Relaxed structures: URuB4

A uniaxial stress strained URuB4 along [001]. Positive strain is tensile. Indices refer to the conventional cell of the ordered crystal (Cmmm). The atoms and the rest of the lattice relaxed, so that the only stress is the imposed one.

URuB4 (Cmmm), relaxed in r2SCAN+rVV10 (our DFT code):
{"group": "Cmmm", "cell": {"a": 7.279, "b": 9.354, "c": 3.508}, "sites": [["B", "4h", 0.12, 0.5, 0.5], ["B", "4j", 0, 0.093, 0.5], ["B", "8q", 0.2256, 0.1595, 0.5], ["Ru", "4g", 0.1857, 0, 0], ["U", "4i", 0, 0.3, 0]]}

URuB4 (Cmmm), relaxed in MS-B86bl (VASP):
{"group": "Cmmm", "cell": {"a": 7.276, "b": 9.345, "c": 3.503}, "sites": [["B", "4h", 0.1198, 0.5, 0.5], ["B", "4j", 0, 0.0933, 0.5], ["B", "8q", 0.2252, 0.1598, 0.5], ["Ru", "4g", 0.185, 0, 0], ["U", "4i", 0, 0.3005, 0]]}

URuB4 (Cmmm), +1% uniaxial strain along [001], relaxed in r2SCAN (our DFT code):
{"group": "Cmmm", "cell": {"a": 7.276, "b": 9.341, "c": 3.552}, "sites": [["B", "4h", 0.1202, 0.5, 0.5], ["B", "4j", 0, 0.0929, 0.5], ["B", "8q", 0.2254, 0.1593, 0.5], ["Ru", "4g", 0.1865, 0, 0], ["U", "4i", 0, 0.3001, 0]]}

URuB4 (Cmmm), +1% uniaxial strain along [001], relaxed in PBEsol (our DFT code):
{"group": "Cmmm", "cell": {"a": 7.252, "b": 9.31, "c": 3.514}, "sites": [["B", "4h", 0.1203, 0.5, 0.5], ["B", "4j", 0, 0.0931, 0.5], ["B", "8q", 0.2255, 0.1593, 0.5], ["Ru", "4g", 0.1849, 0, 0], ["U", "4i", 0, 0.3001, 0]]}

URuB4 (Cmmm), +1% uniaxial strain along [001], relaxed in r2SCAN+rVV10 (our DFT code):
{"group": "Cmmm", "cell": {"a": 7.265, "b": 9.328, "c": 3.543}, "sites": [["B", "4h", 0.1201, 0.5, 0.5], ["B", "4j", 0, 0.093, 0.5], ["B", "8q", 0.2255, 0.1594, 0.5], ["Ru", "4g", 0.1863, 0, 0], ["U", "4i", 0, 0.3001, 0]]}

URuB4 (Cmmm), +1% uniaxial strain along [001], relaxed in MS-B86bl (VASP):
{"group": "Cmmm", "cell": {"a": 7.262, "b": 9.319, "c": 3.538}, "sites": [["B", "4h", 0.12, 0.5, 0.5], ["B", "4j", 0, 0.0932, 0.5], ["B", "8q", 0.2252, 0.1596, 0.5], ["Ru", "4g", 0.1856, 0, 0], ["U", "4i", 0, 0.3005, 0]]}

URuB4 (Cmmm), +2% uniaxial strain along [001], relaxed in r2SCAN (our DFT code):
{"group": "Cmmm", "cell": {"a": 7.263, "b": 9.316, "c": 3.587}, "sites": [["B", "4h", 0.1203, 0.5, 0.5], ["B", "4j", 0, 0.0928, 0.5], ["B", "8q", 0.2253, 0.1592, 0.5], ["Ru", "4g", 0.1871, 0, 0], ["U", "4i", 0, 0.3003, 0]]}

URuB4 (Cmmm), +2% uniaxial strain along [001], relaxed in PBEsol (our DFT code):
{"group": "Cmmm", "cell": {"a": 7.239, "b": 9.284, "c": 3.549}, "sites": [["B", "4h", 0.1204, 0.5, 0.5], ["B", "4j", 0, 0.093, 0.5], ["B", "8q", 0.2255, 0.1592, 0.5], ["Ru", "4g", 0.1855, 0, 0], ["U", "4i", 0, 0.3002, 0]]}

URuB4 (Cmmm), +2% uniaxial strain along [001], relaxed in r2SCAN+rVV10 (our DFT code):
{"group": "Cmmm", "cell": {"a": 7.252, "b": 9.303, "c": 3.578}, "sites": [["B", "4h", 0.1202, 0.5, 0.5], ["B", "4j", 0, 0.0929, 0.5], ["B", "8q", 0.2255, 0.1592, 0.5], ["Ru", "4g", 0.1869, 0, 0], ["U", "4i", 0, 0.3002, 0]]}

URuB4 (Cmmm), +2% uniaxial strain along [001], relaxed in MS-B86bl (VASP):
{"group": "Cmmm", "cell": {"a": 7.249, "b": 9.295, "c": 3.573}, "sites": [["B", "4h", 0.1201, 0.5, 0.5], ["B", "4j", 0, 0.0932, 0.5], ["B", "8q", 0.2251, 0.1594, 0.5], ["Ru", "4g", 0.1862, 0, 0], ["U", "4i", 0, 0.3006, 0]]}

URuB4 (Cmmm), +3% uniaxial strain along [001], relaxed in r2SCAN (our DFT code):
{"group": "Cmmm", "cell": {"a": 7.252, "b": 9.292, "c": 3.622}, "sites": [["B", "4h", 0.1204, 0.5, 0.5], ["B", "4j", 0, 0.0928, 0.5], ["B", "8q", 0.2253, 0.159, 0.5], ["Ru", "4g", 0.1877, 0, 0], ["U", "4i", 0, 0.3004, 0]]}

URuB4 (Cmmm), +3% uniaxial strain along [001], relaxed in PBEsol (our DFT code):
{"group": "Cmmm", "cell": {"a": 7.226, "b": 9.26, "c": 3.583}, "sites": [["B", "4h", 0.1205, 0.5, 0.5], ["B", "4j", 0, 0.093, 0.5], ["B", "8q", 0.2255, 0.159, 0.5], ["Ru", "4g", 0.1861, 0, 0], ["U", "4i", 0, 0.3003, 0]]}

URuB4 (Cmmm), +3% uniaxial strain along [001], relaxed in r2SCAN+rVV10 (our DFT code):
{"group": "Cmmm", "cell": {"a": 7.24, "b": 9.279, "c": 3.613}, "sites": [["B", "4h", 0.1203, 0.5, 0.5], ["B", "4j", 0, 0.0929, 0.5], ["B", "8q", 0.2254, 0.1591, 0.5], ["Ru", "4g", 0.1874, 0, 0], ["U", "4i", 0, 0.3004, 0]]}

URuB4 (Cmmm), +3% uniaxial strain along [001], relaxed in MS-B86bl (VASP):
{"group": "Cmmm", "cell": {"a": 7.237, "b": 9.272, "c": 3.608}, "sites": [["B", "4h", 0.1202, 0.5, 0.5], ["B", "4j", 0, 0.0931, 0.5], ["B", "8q", 0.2251, 0.1593, 0.5], ["Ru", "4g", 0.1867, 0, 0], ["U", "4i", 0, 0.3007, 0]]}

URuB4 (Cmmm), +3% uniaxial strain along [001], other dimensions held, relaxed in r2SCAN (our DFT code):
{"group": "Cmmm", "cell": {"a": 7.29, "b": 9.367, "c": 3.622}, "sites": [["B", "4h", 0.1205, 0.5, 0.5], ["B", "4j", 0, 0.0926, 0.5], ["B", "8q", 0.2251, 0.1591, 0.5], ["Ru", "4g", 0.1877, 0, 0], ["U", "4i", 0, 0.3004, 0]]}

URuB4 (Cmmm), +3% uniaxial strain along [001], other dimensions held, relaxed in PBEsol (our DFT code):
{"group": "Cmmm", "cell": {"a": 7.268, "b": 9.337, "c": 3.583}, "sites": [["B", "4h", 0.1206, 0.5, 0.5], ["B", "4j", 0, 0.0928, 0.5], ["B", "8q", 0.2253, 0.1591, 0.5], ["Ru", "4g", 0.1859, 0, 0], ["U", "4i", 0, 0.3003, 0]]}

URuB4 (Cmmm), +3% uniaxial strain along [001], other dimensions held, relaxed in r2SCAN+rVV10 (our DFT code):
{"group": "Cmmm", "cell": {"a": 7.279, "b": 9.354, "c": 3.613}, "sites": [["B", "4h", 0.1204, 0.5, 0.5], ["B", "4j", 0, 0.0927, 0.5], ["B", "8q", 0.2252, 0.1591, 0.5], ["Ru", "4g", 0.1875, 0, 0], ["U", "4i", 0, 0.3004, 0]]}

URuB4 (Cmmm), +3% uniaxial strain along [001], other dimensions held, relaxed in MS-B86bl (VASP):
{"group": "Cmmm", "cell": {"a": 7.276, "b": 9.345, "c": 3.608}, "sites": [["B", "4h", 0.1203, 0.5, 0.5], ["B", "4j", 0, 0.0929, 0.5], ["B", "8q", 0.2249, 0.1594, 0.5], ["Ru", "4g", 0.1867, 0, 0], ["U", "4i", 0, 0.3008, 0]]}
